Crystal record: Cu2HgGeTe2S2 (Pmn21)

This crystal was built from Cu2HgGeS4 (Pmn21) by replacing 50% of the S by Te in an ordered pattern.

How was it computed?
The geometry is from r2SCAN (VASP, 500 eV cutoff) under symmetry constraints. Single-point runs followed with the hybrid HSE06 (VASP). Values from PBEsol (Quantum ESPRESSO) follow a separate relaxation.

Computing times, on virtual CPUs of a shared AMD EPYC server
Method | k-points | One run
r2SCAN (VASP) | 3×4×4 | not given
r2SCAN (GPAW) | 3×4×4 | 14 min on 8 CPUs
PBEsol (Quantum ESPRESSO) | 3×4×4 | not given
HSE06 (VASP) | 2×2×2 | not given
One run is the wall time to compute the 16-atom cell from scratch, at fixed geometry with those k-points, plus any analysis of its bands, orbitals and charges, which differs between methods.

Spin-orbit coupling is left out of the properties listed below, though the crystal holds Hg and Te. The formation energy's elemental references include the S8 molecule.

Where are the atoms?
{"space_group": "Pmn21 (No. 31)", "abc_angstrom": [8.251, 6.976, 6.739], "angles": [90, 90, 90], "sites": [["Te", "2a", 0, 0.6766, 0.9018], ["Te", "2a", 0, 0.2819, 0.3552], ["S", "4b", 0.2267, 0.1516, 0.8586], ["Cu", "4b", 0.2479, 0.1339, 0.5211], ["Ge", "2a", 0, 0.306, 0.9685], ["Hg", "2a", 0, 0.6587, 0.4899]]}

What does the calculation predict?
Method | Band gap (eV) | Formation energy (eV/atom) | Volume per atom (Å³)
r2SCAN | 0.00 | −0.227 | 24.24
HSE06 | 0.41 | n/a | n/a
PBEsol | 0.00 | −0.159 | 23.68

It has no band gap in r2SCAN.

What is known of its stability?
At 0 K, the machine-learned potential PET-OMAD-S+D3(BJ) finds no imaginary vibration in a supercell of 64 atoms. Its r2SCAN energy of mixing from Cu2HgGeS4 and Cu2HgGeTe4 in the Pmn21 structure is +36 meV/atom.